Relaxed structures: Co2HfSi2

The amount of Bi in Co2HfSi2 was varied, by putting it in place of one Si atom in cells of 25 and 10 atoms. In each cell the atoms and the lattice relaxed.

Co2HfSi2 (I4/mmm), relaxed in PBEsol:
{"group": "I4/mmm", "cell": {"a": 3.689, "c": 9.531}, "sites": [["Co", "4d", 0, 0.5, 0.25], ["Hf", "2a", 0, 0, 0], ["Si", "4e", 0, 0, 0.3785]]}

Bi substituting for Si in Co2HfSi2 (I4/mmm), 10% Bi, relaxed in PBEsol:
{"group": "I4", "cell": {"a": 8.346, "c": 9.729}, "sites": [["Bi", "2a", 0, 0, 0.989], ["Co", "4b", 0, 0.5, 0.3485], ["Co", "8c", 0.1008, 0.7958, 0.3573], ["Co", "8c", 0.1025, 0.7912, 0.8327], ["Hf", "2a", 0, 0, 0.5957], ["Hf", "8c", 0.1042, 0.3129, 0.1064], ["Si", "2a", 0, 0, 0.2507], ["Si", "8c", 0.1039, 0.3041, 0.4777], ["Si", "8c", 0.1052, 0.3047, 0.7179]]}

Bi substituting for Si in Co2HfSi2 (I4/mmm), 10% Bi, relaxed in r2SCAN:
{"group": "I4", "cell": {"a": 8.364, "c": 9.767}, "sites": [["Bi", "2a", 0, 0, 0.9888], ["Co", "4b", 0, 0.5, 0.3485], ["Co", "8c", 0.1007, 0.7962, 0.3571], ["Co", "8c", 0.1026, 0.791, 0.8326], ["Hf", "2a", 0, 0, 0.5957], ["Hf", "8c", 0.1045, 0.3137, 0.1068], ["Si", "2a", 0, 0, 0.2505], ["Si", "8c", 0.1038, 0.304, 0.4776], ["Si", "8c", 0.1053, 0.3046, 0.718]]}

Bi substituting for Si in Co2HfSi2 (I4/mmm), 10% Bi, relaxed in HSE06:
{"group": "I4", "cell": {"a": 8.348, "c": 9.718}, "sites": [["Bi", "2a", 0, 0, 0.9882], ["Co", "4b", 0, 0.5, 0.3484], ["Co", "8c", 0.1006, 0.7969, 0.3575], ["Co", "8c", 0.1024, 0.7921, 0.8322], ["Hf", "2a", 0, 0, 0.5968], ["Hf", "8c", 0.1045, 0.3125, 0.1066], ["Si", "2a", 0, 0, 0.2507], ["Si", "8c", 0.1043, 0.3047, 0.4761], ["Si", "8c", 0.1057, 0.3055, 0.7195]]}

Bi substituting for Si in Co2HfSi2 (I4/mmm), 25% Bi, spin-polarized, relaxed in PBEsol:
10
Lattice="-3.8229 3.8229 0 -3.7681 -3.7681 0 1.8841 1.8841 5.0217" pbc="T T T"
Hf -3.796 0.027 0.197
Hf 0 0 0.167
Si -1.884 -1.884 1.109
Si -1.911 1.911 1.438
Co -3.726 -1.961 2.381
Co -1.807 -0.042 2.381
Co -5.784 0.097 2.381
Co -3.865 2.016 2.381
Si 0 0 3.777
Bi -3.796 0.027 3.875

Bi substituting for Si in Co2HfSi2 (I4/mmm), 25% Bi, spin-polarized, relaxed in r2SCAN (doubtful):
10
Lattice="-3.9268 3.9268 0 -3.8733 -3.8733 0 1.9366 1.9366 4.8908" pbc="T T T"
Hf -3.9 0.027 0.2
Hf 0 0 0.207
Si -1.937 -1.937 1.102
Si -1.963 1.963 1.458
Co -3.832 -2.018 2.308
Co -1.855 -0.041 2.308
Co -5.945 0.095 2.308
Co -3.968 2.072 2.308
Si 0 0 3.623
Bi -3.9 0.027 3.741

Bi substituting for Si in Co2HfSi2 (I4/mmm), 25% Bi, spin-polarized, relaxed in HSE06 (doubtful):
10
Lattice="-3.9456 3.9456 0 -3.8912 -3.8912 0 1.9456 1.9456 4.9376" pbc="T T T"
Hf 0 0 0.247
Hf -3.918 0.027 0.254
Si -1.946 -1.946 1.094
Si -1.973 1.973 1.457
Co -3.826 -2.026 2.317
Co -1.865 -0.065 2.317
Co -5.972 0.119 2.317
Co -4.01 2.08 2.317
Si 0 0 3.655
Bi -3.918 0.027 3.773
